Relaxed structures: AlBP2

Hydrostatic pressure was applied to AlBP2. The atoms and the lattice relaxed at each pressure.

AlBP2 (P-3m1), at 2 GPa, relaxed in PBE+D3(BJ) (VASP):
{"group": "P-3m1", "cell": {"a": 3.227, "c": 12.353}, "sites": [["Al", "2c", 0, 0, 0.1889], ["B", "2c", 0, 0, 0.3604], ["P", "2d", "1/3", "2/3", 0.398], ["P", "2d", "1/3", "2/3", 0.9373]]}

AlBP2 (P-3m1), at 4 GPa, relaxed in PBE+D3(BJ) (VASP):
{"group": "P-3m1", "cell": {"a": 3.208, "c": 12.276}, "sites": [["Al", "2c", 0, 0, 0.1898], ["B", "2c", 0, 0, 0.3613], ["P", "2d", "1/3", "2/3", 0.3996], ["P", "2d", "1/3", "2/3", 0.9375]]}

AlBP2 (P-3m1), at 6 GPa, relaxed in PBE+D3(BJ) (VASP):
{"group": "P-3m1", "cell": {"a": 3.19, "c": 12.207}, "sites": [["Al", "2c", 0, 0, 0.1906], ["B", "2c", 0, 0, 0.3619], ["P", "2d", "1/3", "2/3", 0.4008], ["P", "2d", "1/3", "2/3", 0.9375]]}

AlBP2 (P-3m1), at 8 GPa, relaxed in PBE+D3(BJ) (VASP):
{"group": "P-3m1", "cell": {"a": 3.174, "c": 12.145}, "sites": [["Al", "2c", 0, 0, 0.1912], ["B", "2c", 0, 0, 0.3625], ["P", "2d", "1/3", "2/3", 0.4019], ["P", "2d", "1/3", "2/3", 0.9376]]}
